Hexagonal Y2Fe2CuNi6Pt from first principles

This crystal was derived from YFeNi4 (P-6m2) by replacing 25% of the Ni by Pt in an ordered pattern, then making a 1 + 1 superlattice of Pt and Cu (0001) planes (on the ordered crystal's own axes).

Structure relaxed by PBEsol in the program VASP. Also run on that structure: r2SCAN (VASP). Relaxed separately: the machine-learned potential MACE-MPA-0.

Computing times, on virtual CPUs of a shared AMD EPYC server
Method | k-points | One run
PBEsol (VASP) | 8×8×4 | 3.9 min on 8 CPUs
r2SCAN (VASP) | 8×8×4 | 6.3 min on 16 CPUs
MACE-MPA-0 | n/a | under 1 s on 1 CPU
One run is the wall time to compute the 12-atom cell from scratch, at fixed geometry with those k-points, plus any analysis of its bands, orbitals and charges, which differs between methods.

The density of states is a broadened average over interpolated bands, and can be 20% or more from the value at the Fermi level itself. The spins were started parallel, and another order may lie lower.

Formation energy (eV/atom): PBEsol gives −0.279, MACE-MPA-0 gives −0.298
Spin moment per atom (μB): PBEsol gives 0.59, r2SCAN gives 0.68
Volume per atom (Å³): PBEsol gives 13.90, MACE-MPA-0 gives 14.56
Bulk modulus (GPa): MACE-MPA-0 gives 153
Density of states within 0.4 eV of E_F (states/eV per atom): PBEsol gives 0.96, r2SCAN gives 0.71

It has no band gap in PBEsol, and the states at the Fermi level are mainly Ni d and Fe d. LDA in the program GPAW has no result, as it didn't converge within the allowed steps.

At 0 K, MACE-MPA-0 finds no imaginary vibration in a supercell of 48 atoms.

data_Y2Fe2CuNi6Pt
_symmetry_space_group_name_H-M 'P-6m2'
_symmetry_Int_Tables_number 187
_cell_length_a 4.932
_cell_length_b 4.932
_cell_length_c 7.919
_cell_angle_alpha 90
_cell_angle_beta 90
_cell_angle_gamma 120
loop_
_atom_site_label
_atom_site_fract_x
_atom_site_fract_y
_atom_site_fract_z
Fe1 0 0 0
Fe2 0 0 0.5
Cu1 0.3333 0.6667 0
Pt1 0.3333 0.6667 0.5
Ni1 0.1641 0.3282 0.2427
Y1 0.6667 0.3333 0
Y2 0.6667 0.3333 0.5